Crystal record: Fe5Ga (Cmmm)

The starting structure is a calculated one from the Alexandria database (agm001193354).

How was it computed?
VASP relaxed the cell in r2SCAN, with PBE PAW potentials (Fe, Ga_d), a 450 eV cutoff, Gaussian smearing of 0.1 eV. A copy was also relaxed with PBEsol (VASP) and the machine-learned potential MACE-MPA-0.

Computing times, on virtual CPUs of a shared Intel Xeon server
Method | k-points | One run
r2SCAN (VASP) | 10×10×13 | not given
r2SCAN (GPAW) | 10×10×13 | 11 min on 8 CPUs
PBEsol (VASP) | 10×10×13 | not given
mBEEF (VASP) | 10×10×13 | not given
MACE-MPA-0 | n/a | under 1 s on 1 CPU
PBEsol+DMFT (w2dynamics) | 14×10×10 | not given
One run is the wall time to compute the 6-atom cell from scratch, at fixed geometry with those k-points, plus any analysis of its bands, orbitals and charges, which differs between methods. DMFT's k-points and times are for primitive cells, which can have fewer atoms, and one run covers its bands and all the iterations of its loop.

r2SCAN tends to overstate a metal's moments. The density of states is a broadened average over interpolated bands, and can be 20% or more from the value at the Fermi level itself. The spins were started parallel, and another order may lie lower.

Where are the atoms?
data_Fe5Ga
_symmetry_space_group_name_H-M 'Cmmm'
_symmetry_Int_Tables_number 65
_cell_length_a 3.976
_cell_length_b 11.888
_cell_length_c 3.067
_cell_angle_alpha 90
_cell_angle_beta 90
_cell_angle_gamma 90
loop_
_atom_site_label
_atom_site_fract_x
_atom_site_fract_y
_atom_site_fract_z
Fe1 0 0 0
Fe2 0 0.3288 0
Fe3 0 0.1637 0.5
Ga1 0 0.5 0.5

What does the calculation predict?
Property | r2SCAN | PBEsol | MACE-MPA-0
Formation energy (eV/atom) | −0.072 | −0.070 | −0.058
Spin moment per atom (μB) | 2.18 | 1.78 | n/a
Volume per atom (Å³) | 12.08 | 11.30 | 12.16
Bulk modulus (GPa) | n/a | n/a | 174
Density of states at E_F (states/eV per atom) | 0.54 | 0.89 | n/a

It has no band gap in r2SCAN, and the states at the Fermi level are mainly Fe d. Dynamical mean-field theory (PBEsol+DMFT in w2dynamics; U = 6.6 eV and J = 0.82 eV on Fe d) describes the paramagnet at 600 K. Such results depend on U and J. The paramagnet is a bad metal, in which d electrons of Fe scatter too strongly to form quasiparticles, so it has no mass enhancement. It has unscreened d moments of up to 2.2 μB.

What is known of its stability?
At 0 K, MACE-MPA-0 finds no imaginary vibration in a supercell of 12 atoms.